Relaxed structures: TiSi5Mo2Ru4

In TiSi5Mo2Ru4, every Ti atom was replaced by Al, Nb, Hf or Ta. Each began in the structure of TiSi5Mo2Ru4, and the atoms and the lattice relaxed within its symmetry.

TiSi5Mo2Ru4 (I4/mmm), relaxed in LDA (VASP):
{"group": "I4/mmm", "cell": {"a": 4.151, "c": 17.921}, "sites": [["Mo", "4d", 0, 0.5, 0.25], ["Ru", "8g", 0, 0.5, 0.0846], ["Si", "2a", 0, 0, 0], ["Si", "4e", 0, 0, 0.1634], ["Si", "4e", 0, 0, 0.3374], ["Ti", "2b", 0, 0, 0.5]]}

TiSi5Mo2Ru4 (I4/mmm), relaxed in rMS-RPBEl (VASP):
{"group": "I4/mmm", "cell": {"a": 4.181, "c": 18.086}, "sites": [["Mo", "4d", 0, 0.5, 0.25], ["Ru", "8g", 0, 0.5, 0.0848], ["Si", "2a", 0, 0, 0], ["Si", "4e", 0, 0, 0.1633], ["Si", "4e", 0, 0, 0.3372], ["Ti", "2b", 0, 0, 0.5]]}

TiSi5Mo2Ru4 (I4/mmm), relaxed in r2SCAN+SOC (our DFT code):
{"group": "I4/mmm", "cell": {"a": 4.177, "c": 18.051}, "sites": [["Mo", "4d", 0, 0.5, 0.25], ["Ru", "8g", 0, 0.5, 0.0848], ["Si", "2a", 0, 0, 0], ["Si", "4e", 0, 0, 0.1632], ["Si", "4e", 0, 0, 0.3373], ["Ti", "2b", 0, 0, 0.5]]}

TiSi5Mo2Ru4 (I4/mmm), relaxed in HSE06 (our DFT code):
{"group": "I4/mmm", "cell": {"a": 4.158, "c": 18.003}, "sites": [["Mo", "4d", 0, 0.5, 0.25], ["Ru", "8g", 0, 0.5, 0.0844], ["Si", "2a", 0, 0, 0], ["Si", "4e", 0, 0, 0.163], ["Si", "4e", 0, 0, 0.3375], ["Ti", "2b", 0, 0, 0.5]]}

TiSi5Mo2Ru4 (I4/mmm), relaxed in HISS (our DFT code):
{"group": "I4/mmm", "cell": {"a": 4.137, "c": 17.949}, "sites": [["Mo", "4d", 0, 0.5, 0.25], ["Ru", "8g", 0, 0.5, 0.0841], ["Si", "2a", 0, 0, 0], ["Si", "4e", 0, 0, 0.1627], ["Si", "4e", 0, 0, 0.3376], ["Ti", "2b", 0, 0, 0.5]]}

AlSi5Mo2Ru4 (I4/mmm), relaxed in PBEsol (our DFT code):
{"group": "I4/mmm", "cell": {"a": 4.15, "c": 17.932}, "sites": [["Al", "2b", 0, 0, 0.5], ["Mo", "4d", 0, 0.5, 0.25], ["Ru", "8g", 0, 0.5, 0.0838], ["Si", "2a", 0, 0, 0], ["Si", "4e", 0, 0, 0.1622], ["Si", "4e", 0, 0, 0.3397]]}

AlSi5Mo2Ru4 (I4/mmm), relaxed in r2SCAN+SOC (our DFT code):
{"group": "I4/mmm", "cell": {"a": 4.152, "c": 18.019}, "sites": [["Al", "2b", 0, 0, 0.5], ["Mo", "4d", 0, 0.5, 0.25], ["Ru", "8g", 0, 0.5, 0.0836], ["Si", "2a", 0, 0, 0], ["Si", "4e", 0, 0, 0.1614], ["Si", "4e", 0, 0, 0.3405]]}

AlSi5Mo2Ru4 (I4/mmm), relaxed in HSE06 (our DFT code):
{"group": "I4/mmm", "cell": {"a": 4.134, "c": 17.948}, "sites": [["Al", "2b", 0, 0, 0.5], ["Mo", "4d", 0, 0.5, 0.25], ["Ru", "8g", 0, 0.5, 0.0835], ["Si", "2a", 0, 0, 0], ["Si", "4e", 0, 0, 0.1615], ["Si", "4e", 0, 0, 0.3403]]}

NbSi5Mo2Ru4 (I4/mmm), relaxed in PBEsol (our DFT code):
{"group": "I4/mmm", "cell": {"a": 4.206, "c": 18.061}, "sites": [["Mo", "4d", 0, 0.5, 0.25], ["Nb", "2b", 0, 0, 0.5], ["Ru", "8g", 0, 0.5, 0.0858], ["Si", "2a", 0, 0, 0], ["Si", "4e", 0, 0, 0.1662], ["Si", "4e", 0, 0, 0.3335]]}

NbSi5Mo2Ru4 (I4/mmm), relaxed in r2SCAN+SOC (our DFT code):
{"group": "I4/mmm", "cell": {"a": 4.216, "c": 18.123}, "sites": [["Mo", "4d", 0, 0.5, 0.25], ["Nb", "2b", 0, 0, 0.5], ["Ru", "8g", 0, 0.5, 0.0857], ["Si", "2a", 0, 0, 0], ["Si", "4e", 0, 0, 0.1661], ["Si", "4e", 0, 0, 0.3334]]}

NbSi5Mo2Ru4 (I4/mmm), relaxed in HSE06 (our DFT code):
{"group": "I4/mmm", "cell": {"a": 4.195, "c": 18.072}, "sites": [["Mo", "4d", 0, 0.5, 0.25], ["Nb", "2b", 0, 0, 0.5], ["Ru", "8g", 0, 0.5, 0.0853], ["Si", "2a", 0, 0, 0], ["Si", "4e", 0, 0, 0.1662], ["Si", "4e", 0, 0, 0.3335]]}

HfSi5Mo2Ru4 (I4/mmm), relaxed in PBEsol (our DFT code):
{"group": "I4/mmm", "cell": {"a": 4.204, "c": 18.266}, "sites": [["Hf", "2b", 0, 0, 0.5], ["Mo", "4d", 0, 0.5, 0.25], ["Ru", "8g", 0, 0.5, 0.0888], ["Si", "2a", 0, 0, 0], ["Si", "4e", 0, 0, 0.1646], ["Si", "4e", 0, 0, 0.3345]]}

HfSi5Mo2Ru4 (I4/mmm), relaxed in r2SCAN+SOC (our DFT code):
{"group": "I4/mmm", "cell": {"a": 4.214, "c": 18.316}, "sites": [["Hf", "2b", 0, 0, 0.5], ["Mo", "4d", 0, 0.5, 0.25], ["Ru", "8g", 0, 0.5, 0.0887], ["Si", "2a", 0, 0, 0], ["Si", "4e", 0, 0, 0.1645], ["Si", "4e", 0, 0, 0.3344]]}

HfSi5Mo2Ru4 (I4/mmm), relaxed in HSE06 (our DFT code):
{"group": "I4/mmm", "cell": {"a": 4.199, "c": 18.264}, "sites": [["Hf", "2b", 0, 0, 0.5], ["Mo", "4d", 0, 0.5, 0.25], ["Ru", "8g", 0, 0.5, 0.0884], ["Si", "2a", 0, 0, 0], ["Si", "4e", 0, 0, 0.164], ["Si", "4e", 0, 0, 0.3343]]}

TaSi5Mo2Ru4 (I4/mmm), relaxed in PBEsol (our DFT code):
{"group": "I4/mmm", "cell": {"a": 4.208, "c": 18.061}, "sites": [["Mo", "4d", 0, 0.5, 0.25], ["Ru", "8g", 0, 0.5, 0.0855], ["Si", "2a", 0, 0, 0], ["Si", "4e", 0, 0, 0.1661], ["Si", "4e", 0, 0, 0.3331], ["Ta", "2b", 0, 0, 0.5]]}

TaSi5Mo2Ru4 (I4/mmm), relaxed in LDA (VASP):
{"group": "I4/mmm", "cell": {"a": 4.194, "c": 17.989}, "sites": [["Mo", "4d", 0, 0.5, 0.25], ["Ru", "8g", 0, 0.5, 0.0856], ["Si", "2a", 0, 0, 0], ["Si", "4e", 0, 0, 0.1662], ["Si", "4e", 0, 0, 0.333], ["Ta", "2b", 0, 0, 0.5]]}

TaSi5Mo2Ru4 (I4/mmm), relaxed in rMS-RPBEl (VASP):
{"group": "I4/mmm", "cell": {"a": 4.219, "c": 18.139}, "sites": [["Mo", "4d", 0, 0.5, 0.25], ["Ru", "8g", 0, 0.5, 0.0853], ["Si", "2a", 0, 0, 0], ["Si", "4e", 0, 0, 0.1661], ["Si", "4e", 0, 0, 0.3331], ["Ta", "2b", 0, 0, 0.5]]}

TaSi5Mo2Ru4 (I4/mmm), relaxed in r2SCAN+SOC (our DFT code):
{"group": "I4/mmm", "cell": {"a": 4.217, "c": 18.115}, "sites": [["Mo", "4d", 0, 0.5, 0.25], ["Ru", "8g", 0, 0.5, 0.0854], ["Si", "2a", 0, 0, 0], ["Si", "4e", 0, 0, 0.1659], ["Si", "4e", 0, 0, 0.3331], ["Ta", "2b", 0, 0, 0.5]]}

TaSi5Mo2Ru4 (I4/mmm), relaxed in HSE06 (our DFT code):
{"group": "I4/mmm", "cell": {"a": 4.199, "c": 18.067}, "sites": [["Mo", "4d", 0, 0.5, 0.25], ["Ru", "8g", 0, 0.5, 0.0852], ["Si", "2a", 0, 0, 0], ["Si", "4e", 0, 0, 0.1661], ["Si", "4e", 0, 0, 0.3329], ["Ta", "2b", 0, 0, 0.5]]}

TaSi5Mo2Ru4 (I4/mmm), relaxed in HISS (our DFT code):
{"group": "I4/mmm", "cell": {"a": 4.179, "c": 18.006}, "sites": [["Mo", "4d", 0, 0.5, 0.25], ["Ru", "8g", 0, 0.5, 0.0849], ["Si", "2a", 0, 0, 0], ["Si", "4e", 0, 0, 0.1661], ["Si", "4e", 0, 0, 0.3329], ["Ta", "2b", 0, 0, 0.5]]}
